Relaxed structures: CoNi3Si2

Shear strain was applied to CoNi3Si2 between [100] and [010]. The strain is the decrease of the right angle between them, in hundredths of a radian. Indices refer to the conventional cell of the ordered crystal (Pmc21). Only the atoms relaxed in the strained cells.

CoNi3Si2 (Pmc21), relaxed in PBEsol (GPAW):
{"group": "Pmc2_1", "cell": {"a": 3.658, "b": 7.021, "c": 4.954}, "sites": [["Co", "2a", 0, 0.4564, 0.5446], ["Ni", "2a", 0, 0.188, 0.1681], ["Ni", "2b", 0.5, 0.0431, 0.4535], ["Ni", "2b", 0.5, 0.3108, 0.8355], ["Si", "2a", 0, 0.1395, 0.7071], ["Si", "2b", 0.5, 0.3673, 0.2913]]}

CoNi3Si2 (Pmc21), relaxed in LDA (VASP):
{"group": "Pmc2_1", "cell": {"a": 3.62, "b": 6.953, "c": 4.912}, "sites": [["Co", "2a", 0, 0.4561, 0.5449], ["Ni", "2a", 0, 0.188, 0.1678], ["Ni", "2b", 0.5, 0.0435, 0.4531], ["Ni", "2b", 0.5, 0.3107, 0.836], ["Si", "2a", 0, 0.1396, 0.7075], ["Si", "2b", 0.5, 0.3677, 0.2907]]}

CoNi3Si2 (Pmc21), +1.5% shear strain between [100] and [010], relaxed in r2SCAN (VASP):
{"group": "P2_1", "cell": {"a": 3.651, "b": 4.957, "c": 7.007, "beta": 90.86}, "sites": [["Co", "2a", 0.0014, 0.0448, 0.4547], ["Ni", "2a", 0.0013, 0.1674, 0.8112], ["Ni", "2a", 0.4977, 0.9534, 0.0454], ["Ni", "2a", 0.4995, 0.836, 0.6899], ["Si", "2a", 0.0011, 0.7091, 0.8618], ["Si", "2a", 0.4998, 0.2894, 0.6311]]}

CoNi3Si2 (Pmc21), +1.5% shear strain between [100] and [010], relaxed in PBEsol (GPAW):
{"group": "P2_1", "cell": {"a": 3.658, "b": 4.954, "c": 7.022, "beta": 90.86}, "sites": [["Co", "2a", 0.0014, 0.0447, 0.4563], ["Ni", "2a", 0.0014, 0.1681, 0.8119], ["Ni", "2a", 0.4976, 0.9534, 0.0433], ["Ni", "2a", 0.4995, 0.8355, 0.6893], ["Si", "2a", 0.0012, 0.7071, 0.8606], ["Si", "2a", 0.4998, 0.2913, 0.6326]]}

CoNi3Si2 (Pmc21), +1.5% shear strain between [100] and [010], relaxed in LDA (VASP):
{"group": "P2_1", "cell": {"a": 3.619, "b": 4.916, "c": 6.952, "beta": 90.86}, "sites": [["Co", "2a", 0.0014, 0.0449, 0.4559], ["Ni", "2a", 0.0015, 0.1677, 0.8119], ["Ni", "2a", 0.4975, 0.9531, 0.0437], ["Ni", "2a", 0.4995, 0.8361, 0.6894], ["Si", "2a", 0.0012, 0.7076, 0.8605], ["Si", "2a", 0.4998, 0.2906, 0.6322]]}

CoNi3Si2 (Pmc21), +3% shear strain between [100] and [010], relaxed in r2SCAN (VASP):
{"group": "P2_1", "cell": {"a": 3.651, "b": 4.957, "c": 7.007, "beta": 91.72}, "sites": [["Co", "2a", 0.0028, 0.045, 0.4544], ["Ni", "2a", 0.0027, 0.1672, 0.811], ["Ni", "2a", 0.4953, 0.9531, 0.0458], ["Ni", "2a", 0.4989, 0.8362, 0.6901], ["Si", "2a", 0.0022, 0.709, 0.8621], ["Si", "2a", 0.4995, 0.2894, 0.6308]]}

CoNi3Si2 (Pmc21), +3% shear strain between [100] and [010], relaxed in PBEsol (GPAW):
{"group": "P2_1", "cell": {"a": 3.658, "b": 4.954, "c": 7.022, "beta": 91.72}, "sites": [["Co", "2a", 0.0029, 0.0449, 0.456], ["Ni", "2a", 0.0029, 0.168, 0.8117], ["Ni", "2a", 0.4951, 0.9531, 0.0437], ["Ni", "2a", 0.499, 0.8357, 0.6896], ["Si", "2a", 0.0024, 0.707, 0.8609], ["Si", "2a", 0.4996, 0.2913, 0.6323]]}

CoNi3Si2 (Pmc21), +3% shear strain between [100] and [010], relaxed in LDA (VASP):
{"group": "P2_1", "cell": {"a": 3.62, "b": 4.916, "c": 6.952, "beta": 91.72}, "sites": [["Co", "2a", 0.0028, 0.0452, 0.4556], ["Ni", "2a", 0.0029, 0.1676, 0.8117], ["Ni", "2a", 0.4951, 0.9528, 0.0441], ["Ni", "2a", 0.4989, 0.8363, 0.6897], ["Si", "2a", 0.0024, 0.7076, 0.8608], ["Si", "2a", 0.4995, 0.2906, 0.6319]]}

CoNi3Si2 (Pmc21), +4.5% shear strain between [100] and [010], relaxed in r2SCAN (VASP):
{"group": "P2_1", "cell": {"a": 3.652, "b": 4.957, "c": 7.008, "beta": 92.58}, "sites": [["Co", "2a", 0.0042, 0.0455, 0.4539], ["Ni", "2a", 0.004, 0.1671, 0.8106], ["Ni", "2a", 0.493, 0.9526, 0.0466], ["Ni", "2a", 0.4983, 0.8365, 0.6906], ["Si", "2a", 0.0033, 0.709, 0.8625], ["Si", "2a", 0.4993, 0.2894, 0.6303]]}

CoNi3Si2 (Pmc21), +4.5% shear strain between [100] and [010], relaxed in PBEsol (GPAW):
{"group": "P2_1", "cell": {"a": 3.659, "b": 4.954, "c": 7.023, "beta": 92.58}, "sites": [["Co", "2a", 0.0043, 0.0453, 0.4555], ["Ni", "2a", 0.0044, 0.1679, 0.8113], ["Ni", "2a", 0.4926, 0.9526, 0.0444], ["Ni", "2a", 0.4984, 0.8359, 0.69], ["Si", "2a", 0.0035, 0.7069, 0.8613], ["Si", "2a", 0.4994, 0.2913, 0.6318]]}

CoNi3Si2 (Pmc21), +4.5% shear strain between [100] and [010], relaxed in LDA (VASP):
{"group": "P2_1", "cell": {"a": 3.62, "b": 4.916, "c": 6.953, "beta": 92.58}, "sites": [["Co", "2a", 0.0042, 0.0456, 0.4551], ["Ni", "2a", 0.0045, 0.1675, 0.8113], ["Ni", "2a", 0.4926, 0.9523, 0.0448], ["Ni", "2a", 0.4982, 0.8366, 0.6902], ["Si", "2a", 0.0036, 0.7075, 0.8612], ["Si", "2a", 0.4993, 0.2906, 0.6314]]}
